Relaxed structures: HfZrTiN3

A uniaxial stress strained HfZrTiN3 along [100]. Positive strain is tensile. Indices refer to the conventional cell of the ordered crystal (Imm2). The atoms and the rest of the lattice relaxed, so that the only stress is the imposed one.

HfZrTiN3 (Imm2), -1.5% uniaxial strain along [100], relaxed in PBEsol (Quantum ESPRESSO):
{"group": "Imm2", "cell": {"a": 3.088, "b": 4.45, "c": 9.455}, "sites": [["Hf", "2a", 0, 0, 0.0009], ["N", "2b", 0, 0.5, 0.0079], ["N", "2b", 0, 0.5, 0.3301], ["N", "2b", 0, 0.5, 0.6622], ["Ti", "2a", 0, 0, 0.668], ["Zr", "2a", 0, 0, 0.3308]]}

HfZrTiN3 (Imm2), -0.75% uniaxial strain along [100], relaxed in PBEsol (Quantum ESPRESSO):
{"group": "Imm2", "cell": {"a": 3.112, "b": 4.446, "c": 9.426}, "sites": [["Hf", "2a", 0, 0, 0.0009], ["N", "2b", 0, 0.5, 0.0076], ["N", "2b", 0, 0.5, 0.3304], ["N", "2b", 0, 0.5, 0.6622], ["Ti", "2a", 0, 0, 0.668], ["Zr", "2a", 0, 0, 0.3308]]}

HfZrTiN3 (Imm2), +0.75% uniaxial strain along [100], relaxed in PBEsol (Quantum ESPRESSO):
{"group": "Imm2", "cell": {"a": 3.159, "b": 4.438, "c": 9.369}, "sites": [["Hf", "2a", 0, 0, 0.0009], ["N", "2b", 0, 0.5, 0.007], ["N", "2b", 0, 0.5, 0.331], ["N", "2b", 0, 0.5, 0.6623], ["Ti", "2a", 0, 0, 0.668], ["Zr", "2a", 0, 0, 0.3308]]}

HfZrTiN3 (Imm2), +1.5% uniaxial strain along [100], relaxed in PBEsol (Quantum ESPRESSO):
{"group": "Imm2", "cell": {"a": 3.182, "b": 4.433, "c": 9.343}, "sites": [["Hf", "2a", 0, 0, 0.0009], ["N", "2b", 0, 0.5, 0.0067], ["N", "2b", 0, 0.5, 0.3312], ["N", "2b", 0, 0.5, 0.6623], ["Ti", "2a", 0, 0, 0.668], ["Zr", "2a", 0, 0, 0.3308]]}

HfZrTiN3 (Imm2), +1.5% uniaxial strain along [100], other dimensions held, relaxed in PBEsol (Quantum ESPRESSO):
{"group": "Imm2", "cell": {"a": 3.182, "b": 4.442, "c": 9.396}, "sites": [["Hf", "2a", 0, 0, 0.0011], ["N", "2b", 0, 0.5, 0.0065], ["N", "2b", 0, 0.5, 0.3315], ["N", "2b", 0, 0.5, 0.6622], ["Ti", "2a", 0, 0, 0.668], ["Zr", "2a", 0, 0, 0.3306]]}
